Relaxed structures: Ta3VC2Si2

In Ta3VC2Si2, every Ta atom was replaced by Ti or Nb. Each began in the structure of Ta3VC2Si2, and the atoms and the lattice relaxed within its symmetry.

Ta3VC2Si2 (Pm), relaxed in PBEsol (our DFT code):
{"group": "Pm", "cell": {"a": 5.343, "b": 3.123, "c": 6.444, "beta": 104.23}, "sites": [["C", "1a", 0.2581, 0, 0.7476], ["C", "1b", 0.7367, 0.5, 0.7333], ["Si", "1a", 0.8293, 0, 0.2735], ["Si", "1b", 0.178, 0.5, 0.2486], ["Ta", "1a", 0.5199, 0, 0.5403], ["Ta", "1a", 0.9626, 0, 0.9206], ["Ta", "1b", 0.4738, 0.5, 0.9506], ["V", "1b", 0.0415, 0.5, 0.5856]]}

Ta3VC2Si2 (Pm), relaxed in SOGGA (VASP):
{"group": "Pm", "cell": {"a": 5.333, "b": 3.113, "c": 6.442, "beta": 104.27}, "sites": [["C", "1a", 0.2581, 0, 0.7474], ["C", "1b", 0.7365, 0.5, 0.7332], ["Si", "1a", 0.8293, 0, 0.2737], ["Si", "1b", 0.1781, 0.5, 0.2487], ["Ta", "1a", 0.5194, 0, 0.5398], ["Ta", "1a", 0.9628, 0, 0.9207], ["Ta", "1b", 0.4744, 0.5, 0.9512], ["V", "1b", 0.0413, 0.5, 0.5854]]}

Ta3VC2Si2 (Pm), relaxed in r2SCAN+D3(BJ) (our DFT code):
{"group": "Pm", "cell": {"a": 5.355, "b": 3.129, "c": 6.415, "beta": 104.35}, "sites": [["C", "1a", 0.2604, 0, 0.749], ["C", "1b", 0.7348, 0.5, 0.7322], ["Si", "1a", 0.8323, 0, 0.2737], ["Si", "1b", 0.1741, 0.5, 0.248], ["Ta", "1a", 0.5187, 0, 0.5371], ["Ta", "1a", 0.9625, 0, 0.9203], ["Ta", "1b", 0.4752, 0.5, 0.9544], ["V", "1b", 0.0419, 0.5, 0.5852]]}

Ta3VC2Si2 (Pm), relaxed in HSE06 (our DFT code):
{"group": "Pm", "cell": {"a": 5.372, "b": 3.134, "c": 6.419, "beta": 104.24}, "sites": [["C", "1a", 0.259, 0, 0.7475], ["C", "1b", 0.7353, 0.5, 0.733], ["Si", "1a", 0.8339, 0, 0.2748], ["Si", "1b", 0.1746, 0.5, 0.2491], ["Ta", "1a", 0.5204, 0, 0.5392], ["Ta", "1a", 0.9618, 0, 0.9193], ["Ta", "1b", 0.4737, 0.5, 0.9507], ["V", "1b", 0.0412, 0.5, 0.5864]]}

Ta3VC2Si2 (Pm), relaxed in HSEsol+SOC (our DFT code):
{"group": "Pm", "cell": {"a": 5.338, "b": 3.112, "c": 6.392, "beta": 104.19}, "sites": [["C", "1a", 0.2583, 0, 0.7469], ["C", "1b", 0.7359, 0.5, 0.7329], ["Si", "1a", 0.8331, 0, 0.2751], ["Si", "1b", 0.1757, 0.5, 0.2493], ["Ta", "1a", 0.5204, 0, 0.5392], ["Ta", "1a", 0.9619, 0, 0.92], ["Ta", "1b", 0.4735, 0.5, 0.9505], ["V", "1b", 0.0411, 0.5, 0.5862]]}

Ta3VC2Si2 (Pm), relaxed in optB88-vdW (CP2K):
{"group": "Pm", "cell": {"a": 5.393, "b": 3.168, "c": 6.473, "beta": 104.2}, "sites": [["C", "1a", 0.2599, 0, 0.7491], ["C", "1b", 0.7355, 0.5, 0.7338], ["Si", "1a", 0.8292, 0, 0.2727], ["Si", "1b", 0.1777, 0.5, 0.2478], ["Ta", "1a", 0.5208, 0, 0.5407], ["Ta", "1a", 0.962, 0, 0.9194], ["Ta", "1b", 0.4729, 0.5, 0.9514], ["V", "1b", 0.042, 0.5, 0.585]]}

Ti3VC2Si2 (Pm), relaxed in PBEsol (our DFT code):
{"group": "Pm", "cell": {"a": 5.201, "b": 3.0, "c": 6.535, "beta": 104.57}, "sites": [["C", "1a", 0.2537, 0, 0.7489], ["C", "1b", 0.7434, 0.5, 0.7415], ["Si", "1a", 0.8127, 0, 0.2668], ["Si", "1b", 0.1924, 0.5, 0.2468], ["Ti", "1a", 0.5204, 0, 0.552], ["Ti", "1a", 0.9705, 0, 0.9233], ["Ti", "1b", 0.477, 0.5, 0.939], ["V", "1b", 0.03, 0.5, 0.5817]]}

Ti3VC2Si2 (Pm), relaxed in r2SCAN+D3(BJ) (our DFT code):
{"group": "Pm", "cell": {"a": 5.215, "b": 3.02, "c": 6.505, "beta": 104.79}, "sites": [["C", "1a", 0.2552, 0, 0.75], ["C", "1b", 0.7423, 0.5, 0.7403], ["Si", "1a", 0.8179, 0, 0.2678], ["Si", "1b", 0.187, 0.5, 0.2462], ["Ti", "1a", 0.5186, 0, 0.5493], ["Ti", "1a", 0.9706, 0, 0.9231], ["Ti", "1b", 0.4785, 0.5, 0.9419], ["V", "1b", 0.0299, 0.5, 0.5815]]}

Ti3VC2Si2 (Pm), relaxed in HSE06 (our DFT code):
{"group": "Pm", "cell": {"a": 5.185, "b": 3.056, "c": 6.489, "beta": 104.9}, "sites": [["C", "1a", 0.2555, 0, 0.7487], ["C", "1b", 0.7416, 0.5, 0.7413], ["Si", "1a", 0.8225, 0, 0.2703], ["Si", "1b", 0.1851, 0.5, 0.2468], ["Ti", "1a", 0.5171, 0, 0.5514], ["Ti", "1a", 0.971, 0, 0.9213], ["Ti", "1b", 0.4783, 0.5, 0.9385], ["V", "1b", 0.0288, 0.5, 0.5817]]}

Ti3VC2Si2 (Pm), relaxed in HSEsol+SOC (our DFT code):
{"group": "Pm", "cell": {"a": 5.171, "b": 2.98, "c": 6.508, "beta": 104.38}, "sites": [["C", "1a", 0.2533, 0, 0.7479], ["C", "1b", 0.7433, 0.5, 0.7423], ["Si", "1a", 0.8146, 0, 0.2672], ["Si", "1b", 0.1913, 0.5, 0.2469], ["Ti", "1a", 0.5211, 0, 0.5529], ["Ti", "1a", 0.971, 0, 0.924], ["Ti", "1b", 0.4765, 0.5, 0.9378], ["V", "1b", 0.0289, 0.5, 0.581]]}

Ti3VC2Si2 (Pm), relaxed in optB88-vdW (CP2K):
{"group": "Pm", "cell": {"a": 5.256, "b": 3.075, "c": 6.547, "beta": 104.88}, "sites": [["C", "1a", 0.2552, 0, 0.7496], ["C", "1b", 0.7423, 0.5, 0.7412], ["Si", "1a", 0.8163, 0, 0.2675], ["Si", "1b", 0.1888, 0.5, 0.2468], ["Ti", "1a", 0.5195, 0, 0.5507], ["Ti", "1a", 0.97, 0, 0.9223], ["Ti", "1b", 0.4771, 0.5, 0.9402], ["V", "1b", 0.0308, 0.5, 0.5818]]}

Nb3VC2Si2 (Pm), relaxed in PBEsol (our DFT code):
{"group": "Pm", "cell": {"a": 5.359, "b": 3.131, "c": 6.462, "beta": 104.51}, "sites": [["C", "1a", 0.2564, 0, 0.7461], ["C", "1b", 0.7382, 0.5, 0.7331], ["Nb", "1a", 0.5195, 0, 0.5397], ["Nb", "1a", 0.964, 0, 0.9217], ["Nb", "1b", 0.4754, 0.5, 0.9486], ["Si", "1a", 0.8304, 0, 0.2748], ["Si", "1b", 0.1761, 0.5, 0.2492], ["V", "1b", 0.04, 0.5, 0.5869]]}

Nb3VC2Si2 (Pm), relaxed in SOGGA (VASP):
{"group": "Pm", "cell": {"a": 5.343, "b": 3.117, "c": 6.453, "beta": 104.54}, "sites": [["C", "1a", 0.2568, 0, 0.7463], ["C", "1b", 0.7378, 0.5, 0.7332], ["Nb", "1a", 0.5191, 0, 0.5396], ["Nb", "1a", 0.9642, 0, 0.9215], ["Nb", "1b", 0.4759, 0.5, 0.9491], ["Si", "1a", 0.8299, 0, 0.2747], ["Si", "1b", 0.1767, 0.5, 0.249], ["V", "1b", 0.0397, 0.5, 0.5867]]}

Nb3VC2Si2 (Pm), relaxed in r2SCAN+D3(BJ) (our DFT code):
{"group": "Pm", "cell": {"a": 5.374, "b": 3.143, "c": 6.443, "beta": 104.61}, "sites": [["C", "1a", 0.2579, 0, 0.747], ["C", "1b", 0.7368, 0.5, 0.7317], ["Nb", "1a", 0.5186, 0, 0.5364], ["Nb", "1a", 0.9637, 0, 0.9218], ["Nb", "1b", 0.4764, 0.5, 0.9517], ["Si", "1a", 0.8341, 0, 0.2757], ["Si", "1b", 0.172, 0.5, 0.2489], ["V", "1b", 0.0404, 0.5, 0.5868]]}

Nb3VC2Si2 (Pm), relaxed in HSE06 (our DFT code):
{"group": "Pm", "cell": {"a": 5.376, "b": 3.141, "c": 6.439, "beta": 104.49}, "sites": [["C", "1a", 0.2568, 0, 0.7459], ["C", "1b", 0.7372, 0.5, 0.7325], ["Nb", "1a", 0.52, 0, 0.5391], ["Nb", "1a", 0.9628, 0, 0.9209], ["Nb", "1b", 0.475, 0.5, 0.9475], ["Si", "1a", 0.8352, 0, 0.2766], ["Si", "1b", 0.1733, 0.5, 0.2496], ["V", "1b", 0.0397, 0.5, 0.5879]]}

Nb3VC2Si2 (Pm), relaxed in HSEsol+SOC (our DFT code):
{"group": "Pm", "cell": {"a": 5.347, "b": 3.12, "c": 6.409, "beta": 104.5}, "sites": [["C", "1a", 0.2565, 0, 0.7455], ["C", "1b", 0.7373, 0.5, 0.7324], ["Nb", "1a", 0.5197, 0, 0.5386], ["Nb", "1a", 0.963, 0, 0.9211], ["Nb", "1b", 0.4752, 0.5, 0.9479], ["Si", "1a", 0.8346, 0, 0.2768], ["Si", "1b", 0.1741, 0.5, 0.2499], ["V", "1b", 0.0396, 0.5, 0.5878]]}

Nb3VC2Si2 (Pm), relaxed in optB88-vdW (CP2K):
{"group": "Pm", "cell": {"a": 5.428, "b": 3.19, "c": 6.513, "beta": 104.45}, "sites": [["C", "1a", 0.2563, 0, 0.7459], ["C", "1b", 0.7382, 0.5, 0.7325], ["Nb", "1a", 0.5205, 0, 0.5388], ["Nb", "1a", 0.9631, 0, 0.9217], ["Nb", "1b", 0.4743, 0.5, 0.9495], ["Si", "1a", 0.8323, 0, 0.2756], ["Si", "1b", 0.1745, 0.5, 0.2491], ["V", "1b", 0.0409, 0.5, 0.5869]]}
